Relaxed structures: Ge

In pure Ge, one Ge atom in 36 was replaced by Al, Si or As. All runs used one cell of 36 atoms, in which the atoms and the lattice relaxed.

Al substituting for Ge in Ge (P63/mmc), 1 in 36, relaxed in PBEsol (GPAW):
{"group": "R3m", "cell": {"a": 11.999, "c": 19.896}, "sites": [["Al", "3a", 0, 0, 0.8676], ["Ge", "3a", 0, 0, 0.0764], ["Ge", "3a", 0, 0, 0.2009], ["Ge", "3a", 0, 0, 0.4096], ["Ge", "3a", 0, 0, 0.5341], ["Ge", "3a", 0, 0, 0.7437], ["Ge", "9b", 0.2205, 0.1102, 0.6997], ["Ge", "9b", 0.2213, 0.4425, 0.7014], ["Ge", "9b", 0.2213, 0.1107, 0.9111], ["Ge", "9b", 0.2217, 0.4433, 0.2426], ["Ge", "9b", 0.2218, 0.4436, 0.9097], ["Ge", "9b", 0.2219, 0.4437, 0.0342], ["Ge", "18c", 0.0015, 0.3339, 0.4105], ["Ge", "18c", 0.0018, 0.3334, 0.5348]]}

Si substituting for Ge in Ge (P63/mmc), 1 in 36, relaxed in PBEsol (GPAW):
{"group": "R3m", "cell": {"a": 12.005, "c": 19.807}, "sites": [["Ge", "3a", 0, 0, 0.0767], ["Ge", "3a", 0, 0, 0.2013], ["Ge", "3a", 0, 0, 0.4098], ["Ge", "3a", 0, 0, 0.5345], ["Ge", "3a", 0, 0, 0.7454], ["Ge", "9b", 0.2189, 0.1094, 0.9091], ["Ge", "9b", 0.2217, 0.1108, 0.7017], ["Ge", "9b", 0.2217, 0.1109, 0.0341], ["Ge", "9b", 0.2219, 0.111, 0.5768], ["Ge", "9b", 0.2222, 0.1111, 0.3679], ["Ge", "9b", 0.2222, 0.1111, 0.2432], ["Ge", "18c", 0, 0.3331, 0.0764], ["Ge", "18c", 0, 0.333, 0.8679], ["Si", "3a", 0, 0, 0.8681]]}

As substituting for Ge in Ge (P63/mmc), 1 in 36, relaxed in PBEsol (GPAW):
{"group": "R3m", "cell": {"a": 12.049, "c": 19.829}, "sites": [["As", "3a", 0, 0, 0.8683], ["Ge", "3a", 0, 0, 0.0762], ["Ge", "3a", 0, 0, 0.2012], ["Ge", "3a", 0, 0, 0.4102], ["Ge", "3a", 0, 0, 0.535], ["Ge", "3a", 0, 0, 0.7413], ["Ge", "9b", 0.2201, 0.4401, 0.5766], ["Ge", "9b", 0.2214, 0.4427, 0.3687], ["Ge", "9b", 0.2216, 0.1108, 0.2433], ["Ge", "9b", 0.2217, 0.1109, 0.577], ["Ge", "9b", 0.2218, 0.1109, 0.368], ["Ge", "9b", 0.222, 0.111, 0.0347], ["Ge", "18c", 0.0002, 0.332, 0.2009], ["Ge", "18c", 0.0003, 0.3342, 0.7429]]}
